Computed properties of MgRh5Zn4 (P4/mmm)

The starting structure is a calculated one from the Alexandria database (agm003645252).

We optimised the atoms and lattice with plane-wave r2SCAN in our DFT code, keeping the symmetry. We then ran the hybrid HSE06 (our DFT code) on the result. For comparison we relaxed it with PBEsol (our DFT code) and the machine-learned potential PET-OMAD-S.

Computing times, on virtual CPUs of a shared AMD EPYC server
Method | k-points | One run
r2SCAN (our DFT code) | 10×10×2 | 48 s on 1 CPU
r2SCAN (VASP) | 10×10×2 | not given
PBEsol (our DFT code) | 10×10×2 | 34 s on 1 CPU
r2SCAN (our DFT code, second run) | 10×10×2 | 31 s on 1 CPU
HSE06 (our DFT code) | 10×10×2 | 35 s on 6 CPUs
HISS (our DFT code) | 10×10×2 | 51 s on 6 CPUs
PET-OMAD-S | n/a | under 1 s on 1 CPU
One run is the wall time to compute the 10-atom cell from scratch, at fixed geometry with those k-points, plus any analysis of its bands, orbitals and charges, which differs between methods.

HSE06 tends to make a metal's bands too wide and its moments too large, so a GGA is often nearer to measurement. The density of states is a broadened average over interpolated bands, and can be 20% or more from the value at the Fermi level itself.

data_MgRh5Zn4
_symmetry_space_group_name_H-M 'P4/mmm'
_symmetry_Int_Tables_number 123
_cell_length_a 3.008
_cell_length_b 3.008
_cell_length_c 15.01
_cell_angle_alpha 90
_cell_angle_beta 90
_cell_angle_gamma 90
loop_
_atom_site_label
_atom_site_fract_x
_atom_site_fract_y
_atom_site_fract_z
Mg1 0 0 0
Zn1 0 0 0.2044
Zn2 0 0 0.4014
Rh1 0.5 0.5 0.5
Rh2 0.5 0.5 0.1073
Rh3 0.5 0.5 0.3028

Property | r2SCAN | HSE06 | PBEsol | PET-OMAD-S
Formation energy (eV/atom) | −0.440 | n/a | −0.373 | −0.384
Volume per atom (Å³) | 13.58 | n/a | 13.43 | 13.40
Bulk modulus (GPa) | n/a | n/a | 179 | 170
Density of states at E_F (states/eV per atom) | 0.59 | 0.35 | 0.77 | n/a
Shear modulus (GPa) | n/a | n/a | 78 | 78
Debye temperature from elasticity (K) | n/a | n/a | 394 | 392
Highest phonon at Γ (cm⁻¹) | n/a | n/a | 310 | 313

It has no band gap in r2SCAN, and the states at the Fermi level are mainly Rh d. It has none in HSE06 or HISS either.

At 0 K, PBEsol finds no imaginary vibration at the zone centre.